Relaxed structures: CGeSi4

Films of CGeSi4 with (010) faces were cut to different thicknesses. Each has the bulk's composition, and bare surfaces. Indices refer to the conventional cell of the ordered crystal (Imm2). On the tetragonal axes of the simpler crystal in which Si and Ge aren't told apart, (010) is of the type {100}. The in-plane lattice was held at the bulk's, and all atoms relaxed.

CGeSi4 (Imm2), relaxed in PBEsol (GPAW):
{"group": "Imm2", "cell": {"a": 3.594, "b": 3.599, "c": 15.537}, "sites": [["C", "2a", 0, 0, 0.8343], ["Ge", "2a", 0, 0, 0.1759], ["Si", "2a", 0, 0, 0.4899], ["Si", "2b", 0, 0.5, 0.2718], ["Si", "2b", 0, 0.5, 0.5809], ["Si", "2b", 0, 0.5, 0.8973]]}

The (010) surface of CGeSi4 (Imm2), 3.6 Å film, relaxed in PBEsol (GPAW):
12
Lattice="15.5366 0 0 0 3.5938 0 0 0 14.7958" pbc="T T F"
Si 15.525 1.797 4.787
Si 1.066 0 5.702
C 2.75 0 6.355
Si 3.484 1.797 6.602
Si 14.102 1.797 6.586
Ge 5.799 1.797 6.877
Ge 13.567 0 7.919
Si 6.334 0 8.21
Si 11.252 0 8.193
C 10.518 1.797 8.441
Si 8.834 1.797 9.094
Si 7.757 0 10.008

The (010) surface of CGeSi4 (Imm2), 5.4 Å film, relaxed in PBEsol (GPAW):
18
Lattice="15.5366 0 0 0 3.5938 0 0 0 16.5917" pbc="T T F"
Si 0.194 1.797 6.021
Ge 4.769 1.797 6.012
C 10.591 1.797 6.699
Si 11.156 0 6.863
Si 1.368 0 6.963
Si 6.011 0 7.034
C 2.697 0 8.296
Si 8.01 0 8.296
Ge 13.151 0 8.296
Si 3.766 1.797 8.296
Si 9.584 1.797 8.296
Si 15.023 1.797 8.296
Si 1.368 0 9.629
Si 6.011 0 9.557
Si 11.156 0 9.729
C 10.591 1.797 9.892
Si 0.194 1.797 10.571
Ge 4.769 1.797 10.579

The (010) surface of CGeSi4 (Imm2), 7.2 Å film, relaxed in PBEsol (GPAW):
24
Lattice="15.5366 0 0 0 3.5938 0 0 0 18.3875" pbc="T T F"
Si 0.591 1.797 6.062
Ge 4.468 1.797 6.349
Si 11.249 0 6.561
C 10.572 1.797 6.614
Si 5.828 0 7.115
Si 1.427 0 7.291
Ge 13.144 0 7.95
Si 9.343 1.797 8.006
Si 14.75 1.797 8.003
Si 7.866 0 8.182
Si 3.61 1.797 8.667
C 2.603 0 8.755
C 10.371 1.797 9.633
Si 11.379 0 9.72
Si 0.098 1.797 10.206
Si 1.575 0 10.382
Si 6.982 0 10.385
Ge 5.376 1.797 10.438
Si 9.195 1.797 11.096
Si 13.597 1.797 11.273
C 2.803 0 11.774
Si 3.481 1.797 11.827
Ge 12.236 0 12.038
Si 8.36 0 12.325
